Relaxed structures: SnSiGe2

Biaxial strain was applied to SnSiGe2 in the (100) plane. Positive strain is tensile. Indices refer to the conventional cell of the ordered crystal (P-4m2). On the cubic axes of the simpler crystal in which Sn and Si aren't told apart, (100) is of the type {110}. The atoms and the rest of the lattice relaxed, so that the only stress is the imposed one.

SnSiGe2 (P-4m2), -0.75% biaxial strain in the (100) plane, relaxed in PBE (VASP):
{"group": "Pmm2", "cell": {"a": 4.126, "b": 4.175, "c": 5.889}, "sites": [["Ge", "1b", 0, 0.5, 0.726], ["Ge", "1c", 0.5, 0, 0.2757], ["Si", "1d", 0.5, 0.5, 0.4993], ["Sn", "1a", 0, 0, 0.999]]}

SnSiGe2 (P-4m2), +0.75% biaxial strain in the (100) plane, relaxed in PBE (VASP):
{"group": "Pmm2", "cell": {"a": 4.142, "b": 4.189, "c": 5.978}, "sites": [["Ge", "1b", 0, 0.5, 0.7263], ["Ge", "1c", 0.5, 0, 0.2752], ["Si", "1d", 0.5, 0.5, 0.4994], ["Sn", "1a", 0, 0, 0.999]]}

SnSiGe2 (P-4m2), +1.5% biaxial strain in the (100) plane, relaxed in PBE (VASP):
{"group": "Pmm2", "cell": {"a": 4.128, "b": 4.22, "c": 6.022}, "sites": [["Ge", "1b", 0, 0.5, 0.7272], ["Ge", "1c", 0.5, 0, 0.2758], ["Si", "1d", 0.5, 0.5, 0.4989], ["Sn", "1a", 0, 0, 0.9981]]}

SnSiGe2 (P-4m2), +1.5% biaxial strain in the (100) plane, other dimensions held, relaxed in PBE (VASP):
{"group": "Pmm2", "cell": {"a": 4.157, "b": 4.22, "c": 6.022}, "sites": [["Ge", "1b", 0, 0.5, 0.7268], ["Ge", "1c", 0.5, 0, 0.2752], ["Si", "1d", 0.5, 0.5, 0.4993], ["Sn", "1a", 0, 0, 0.9987]]}
